Tetragonal Sr4CdS5 from first principles

Sr4CdS5 was modelled from Sr4CaS5 (I4/mmm) by replacing Ca by Cd.

Method
The geometry is from r2SCAN (VASP, 520 eV cutoff) under symmetry constraints. Single-point runs followed with the hybrid HSE06 (VASP). Values from PBEsol (VASP) and the machine-learned potential PET-OMat-S follow a separate relaxation.

Computing times, on virtual CPUs of a shared Intel Xeon server
Method | k-points | One run
r2SCAN (VASP) | 6×6×6 | 3 min on 2 CPUs
PBEsol (VASP) | 6×6×6 | 2.9 min on 1 CPU
TASK (VASP) | 6×6×6 | 5 min on 1 CPU
HSE06 (VASP) | 3×3×3 | 2.3 min on 12 CPUs
DD-PBE0 (VASP) | 3×3×3 | 2.6 min on 12 CPUs
PET-OMat-S | n/a | under 1 s on 1 CPU
One run is the wall time to compute the 10-atom cell from scratch, at fixed geometry with those k-points, plus any analysis of its bands, orbitals and charges, which differs between methods. One run of DD-PBE0 (VASP) leaves out the run for its permittivity.

A machine-learned potential finds that this structure, once disturbed, distorts and gains at least 10 meV per atom. The formation energy's elemental references include the S8 molecule.

Structure
Tetragonal, I4/mmm (No. 139), with a = 4.223 Å, c = 29.502 Å
S 2b (0, 0, 1/2), 4e (0, 0, 0.0941), 4e (0, 0, 0.3009)
Cd 2a (0, 0, 0)
Sr 4e (0, 0, 0.1982), 4e (0, 0, 0.4040)

Sr has 6 S at 2.83 to 3.07 Å; Cd has 6 S at 2.78 to 2.99 Å.

Properties
Property | r2SCAN | HSE06 | PBEsol | PET-OMat-S
Band gap (eV) | 2.01 | 2.44 | 1.56 | n/a
Formation energy (eV/atom) | −2.074 | n/a | −1.818 | −1.792
Volume per atom (Å³) | 26.30 | n/a | 25.42 | 26.63
Bulk modulus (GPa) | 55 | n/a | 55 | 50
Harmonic-mean electron mass (m_e) | 0.369 | n/a | 0.320 | n/a
Harmonic-mean hole mass (m_e) | 0.71 | n/a | 0.63 | n/a
Long-wavelength refractive index | n/a | n/a | 2.40 | n/a
Shear modulus (GPa) | 34 | n/a | 33 | 30
Debye temperature from elasticity (K) | 326 | n/a | 320 | 308

In r2SCAN the gap is indirect; the valence edge is mainly S p; the conduction edge is mainly Cd s and S p.

Stability
At 0 K, PBEsol finds it unstable, with imaginary vibration at the zone centre (down to 80i cm⁻¹).